Monoclinic Zn5SeS3Te from first principles

This crystal was built from Zn5Se4Te (Imm2; itself made from ZnSe by substitution) by replacing 75% of the Se by S in an ordered pattern.

Our DFT code relaxed the cell in PBEsol, with our DFT code's soft PAW datasets, plane waves to 420 eV, Gaussian smearing of 0.02 eV. That geometry also served for the hybrid HSE06 (our DFT code). A copy was also relaxed with r2SCAN (our DFT code).

Computing times, on virtual CPUs of a shared AMD EPYC server
Method | k-points | One run
PBEsol (our DFT code) | 7×7×7 | 2.1 min on 1 CPU
r2SCAN (our DFT code) | 7×7×7 | 3.6 min on 1 CPU
HSE06 (our DFT code) | 4×4×4 | 1.7 min on 2 CPUs
DD-r2SCANH (our DFT code) | 4×4×4 | 3.4 min on 2 CPUs
One run is the wall time to compute the 10-atom cell from scratch, at fixed geometry with those k-points, plus any analysis of its bands, orbitals and charges, which differs between methods. One run of DD-r2SCANH (our DFT code) leaves out the run for its permittivity.

Spin-orbit coupling is left out of the properties listed below, though the crystal holds Te. The formation energy's elemental references include the S8 molecule.

Property | Method and value
Band gap (eV) | PBEsol gives 0.98, HSE06 gives 2.11, r2SCAN gives 1.54
Formation energy (eV/atom) | PBEsol gives −0.682, r2SCAN gives −0.847
Volume per atom (Å³) | PBEsol gives 21.38, r2SCAN gives 21.80
Bulk modulus (GPa) | PBEsol gives 68, r2SCAN gives 68

In PBEsol the gap is nearly direct; the valence edge is mainly Te p; the conduction edge is mainly Zn s and S s. Local-orbital PBEsol in the program CP2K has no result, as it failed a test of convergence.

At 0 K, PBEsol finds no imaginary vibration at the zone centre. Its PBEsol energy of mixing from Zn5Se4Te and Zn5S4Te in the Imm2 structure is +3 meV/atom.

Monoclinic, Cm (No. 8), with a = 20.413 Å, b = 3.930 Å, c = 5.538 Å, β = 105.7°
Zn 2a (0.1110, 0, 0.093), 2a (0.6954, 0, 0.677), 2a (0.3003, 0, 0.308), 2a (0.8935, 0, 0.877), 2a (0.4999, 0, 0.546)
S 2a (0.6040, 0, 0.854), 2a (0.2023, 0, 0.451), 2a (0.3965, 0, 0.649)
Se 2a (0.7953, 0, 0.044)
Te 2a (0.0019, 0, 0.250)